Tetragonal Ru2AlRh from first principles

This crystal was modelled from Ru2IrRh (I-4m2; itself made from Ir by substitution) by replacing Ir by Al.

The DFT code relaxed the cell in PBEsol, with the DFT code's soft PAW datasets, plane waves to 420 eV, Gaussian smearing of 0.1 eV. A copy was also relaxed with the machine-learned potential PET-OMAD-S.

Computing times, on virtual CPUs of a shared Intel Xeon (Granite Rapids) server
Method | k-points | One run
PBEsol | 14×14×14 | 2 min on 1 CPU
r2SCAN | 14×14×14 | 2.2 min on 1 CPU
PET-OMAD-S | n/a | under 1 s on 1 CPU
One run is the wall time to compute the 4-atom cell from scratch, at fixed geometry with those k-points, plus any analysis of its bands, orbitals and charges, which differs between methods.

The plasma energy is the unscreened one, from the bands' slopes on the Fermi surface, which was sampled on a fine grid of its own, and not on the k-mesh. It is not the plasmon's energy, which is shifted by transitions between bands. Among metals that have been measured, Drude fits to optical data mostly come within 10% of such values for simple and noble metals. They are up to about 40% lower for transition metals and their compounds, and lower still for strongly correlated ones. The mean over directions is a root mean square. The resistivity is only the part that phonons cause in a perfect, ordered crystal, by the Boltzmann equation with harmonic phonons and no thermal expansion. In tests, half of 39 compounds measured 1.2 to 2 times PBEsol's, in part from their defects. A third measured more, carbides often several times as much, and a few somewhat less. With a mean free path under about 3 nm a real metal's resistivity begins to saturate. That is left out, and may be why PBEsol puts titanium's and vanadium's about 25% high. The mean over directions is the inverse of the mean conductivity, and is near a polycrystal's value.

The crystal is tetragonal (I-4m2). Its primitive cell in JSON:
{"lattice_angstrom": [[-1.8924, 1.8924, 3.7616], [1.8924, -1.8924, 3.7616], [1.8924, 1.8924, -3.7616]], "species": ["Ru", "Ru", "Rh", "Al"], "fractional": [[0.0, 0.0, 0.0], [0.25, 0.75, 0.5], [0.5, 0.5, 0.0], [0.75, 0.25, 0.5]]}

At 0 K, PBEsol finds no imaginary vibration in a supercell of 108 atoms.

Formation energy (eV/atom): PBEsol gives −0.245, PET-OMAD-S gives −0.281
Volume per atom (Å³): PBEsol gives 13.47, PET-OMAD-S gives 13.40
Resistivity from phonons at 300 K (mean over directions), in μΩ cm: PBEsol gives 39.1
Drude plasma energy (mean over directions), in eV: PBEsol gives 4.73

It has no band gap in PBEsol, and the states at the Fermi level are mainly Ru d and Rh d.